Trigonal LiFeC2O6 from first principles

The starting structure is Materials Project mp-753899.

Method
The geometry is from r2SCAN (our DFT code, 500 eV cutoff) under symmetry constraints. Single-point runs followed with the hybrid HSE06 (our DFT code). Values from PBEsol (our DFT code) follow a separate relaxation.

Computing times, on virtual CPUs of a shared AMD EPYC server
Method | k-points | One run
r2SCAN (our DFT code) | 8×8×8 | 93 s on 1 CPU
r2SCAN (VASP) | 8×8×8 | not given
PBEsol (our DFT code) | 8×8×8 | 65 s on 1 CPU
r2SCAN (our DFT code, second run) | 8×8×8 | 40 s on 1 CPU
HSEsol (our DFT code) | 4×4×4 | 68 s on 1 CPU
HSE06 (our DFT code) | 8×8×8 | 42 s on 8 CPUs
HSE06 (VASP) | 8×8×8 | not given
PBEsol+DMFT (w2dynamics) | 10×10×10 | not given
One run is the wall time to compute the 10-atom cell from scratch, at fixed geometry with those k-points, plus any analysis of its bands, orbitals and charges, which differs between methods. HSE06 (VASP) takes its exact exchange from every second k-point along each axis. DMFT's k-points and times are for primitive cells, which can have fewer atoms, and one run covers its bands and all the iterations of its loop.

The formation energy's elemental references include diamond-cubic C. Bulk LiFeC2O6 was computed with parallel spins. At its relaxed geometry under PBEsol, the lower of two antiparallel starts ends about 50 meV per magnetic atom lower, so the moment, gap and stability given are not the ground state's.

Structure
The crystal is trigonal (R-3). Its primitive cell in POSCAR format:
LiFeC2O6
1.0
2.3146 1.3363 4.9773
-2.3146 1.3363 4.9773
0 -2.6727 4.9773
Li C O Fe
1 2 6 1
Direct
0 0 0
0.7546 0.7546 0.7546
0.2454 0.2454 0.2454
0.0385 0.4845 0.7393
0.9615 0.5155 0.2607
0.4845 0.7393 0.0385
0.5155 0.2607 0.9615
0.7393 0.0385 0.4845
0.2607 0.9615 0.5155
0.5 0.5 0.5

Li has 6 O at 2.17 Å; Fe has 6 O at 2.02 Å; C has 3 O at 1.28 Å.

Properties
Property | r2SCAN | HSE06 | PBEsol
Band gap (eV) | 1.53 | 3.37 | 0.57
Formation energy (eV/atom) | −1.687 | n/a | −1.528
Spin moment per atom (μB) | 0.50 | 0.50 | 0.50
Volume per atom (Å³) | 9.24 | n/a | 9.24
Bulk modulus (GPa) | n/a | n/a | 73
Harmonic-mean hole mass (m_e) | n/a | 2.30 | n/a

In r2SCAN the valence edge is mainly O p; the conduction edge is mainly Fe d. mTASK in the program VASP has no result, as it failed a test of convergence. Dynamical mean-field theory (PBEsol+DMFT in w2dynamics; U = 7.2 eV and J = 0.82 eV on Fe d; a static U of 8 eV on O p) describes the paramagnet at 600 K. Such results depend on U and J, and a gap is typically 0.6 eV off. The paramagnet is an insulator, whose states are 40% Fe d just below the gap and 83% just above. It has a gap of about 4.8 eV and unscreened d moments of up to 4.7 μB.

Stability
At 0 K, PBEsol finds no imaginary vibration at the zone centre.